Computed properties of YFeNiPt3 (P-6m2)

This crystal was derived from YFeNi4 (P-6m2) by replacing 75% of the Ni by Pt in an ordered pattern.

How was it computed?
VASP relaxed the cell in PBEsol, with PBE PAW potentials (Fe, Ni, Y_sv, Pt), a 450 eV cutoff, Gaussian smearing of 0.1 eV. That geometry also served for r2SCAN (VASP). A copy was also relaxed with the machine-learned potential SevenNet-0.

Computing times, on virtual CPUs of a shared AMD EPYC server
Method | k-points | One run
PBEsol (VASP) | 10×10×10 | 2.2 min on 4 CPUs
r2SCAN (VASP) | 10×10×10 | 6.1 min on 6 CPUs
SevenNet-0 | n/a | under 1 s on 1 CPU
One run is the wall time to compute the 6-atom cell from scratch, at fixed geometry with those k-points, plus any analysis of its bands, orbitals and charges, which differs between methods.

A machine-learned potential finds that this structure, once disturbed, distorts and gains at least 28 meV per atom. The density of states is a broadened average over interpolated bands, and can be 20% or more from the value at the Fermi level itself. Bulk YFeNiPt3 was computed with parallel spins. At its relaxed geometry under PBEsol, one antiparallel start ends about 70 meV per magnetic atom higher, and no other order was tried.

Where are the atoms?
The crystal is hexagonal, P-6m2 (No. 187), with a = 5.272 Å, c = 4.038 Å. Its sites are Fe 1a (0, 0, 0); Ni 1c (1/3, 2/3, 0); Pt 3k (0.1672, 0.3344, 1/2); Y 1e (2/3, 1/3, 0).

What is known of its stability?
At 0 K, SevenNet-0 finds it unstable, with imaginary vibration at the zone centre (down to 35i cm⁻¹).

What does the calculation predict?
Property | PBEsol | SevenNet-0 | r2SCAN
Formation energy (eV/atom) | −0.526 | −0.550 | n/a
Spin moment per atom (μB) | 0.45 | n/a | 0.63
Volume per atom (Å³) | 16.20 | 17.02 | n/a
Bulk modulus (GPa) | n/a | 149 | n/a
Density of states within 0.4 eV of E_F (states/eV per atom) | 1.01 | n/a | 0.80

It has no band gap in PBEsol, and the states at the Fermi level are mainly Fe d, Pt d and Ni d.